Relaxed structures: TaRu2Al

In TaRu2Al, one Al atom in 8 was replaced by Zn or Sn. All runs used one cell of 32 atoms, in which the atoms and the lattice relaxed.

Zn substituting for Al in TaRu2Al (P4/mmm), 1 in 8, relaxed in PBE:
{"group": "I4/mmm", "cell": {"a": 8.834, "c": 12.163}, "sites": [["Al", "2b", 0, 0, 0.5], ["Al", "4c", 0, 0.5, 0], ["Al", "8h", 0.2499, 0.2499, 0], ["Ru", "16n", 0, 0.2488, 0.3772], ["Ru", "16n", 0, 0.2528, 0.1233], ["Ta", "4d", 0, 0.5, 0.25], ["Ta", "4e", 0, 0, 0.2475], ["Ta", "8f", 0.25, 0.25, 0.25], ["Zn", "2a", 0, 0, 0]]}

Sn substituting for Al in TaRu2Al (P4/mmm), 1 in 8, relaxed in PBE:
{"group": "I4/mmm", "cell": {"a": 8.849, "c": 12.262}, "sites": [["Al", "2b", 0, 0, 0.5], ["Al", "4c", 0, 0.5, 0], ["Al", "8h", 0.2465, 0.2465, 0.5], ["Ru", "16n", 0, 0.2497, 0.3775], ["Ru", "16n", 0, 0.2539, 0.1239], ["Sn", "2a", 0, 0, 0], ["Ta", "4d", 0, 0.5, 0.25], ["Ta", "4e", 0, 0, 0.2529], ["Ta", "8f", 0.25, 0.25, 0.25]]}
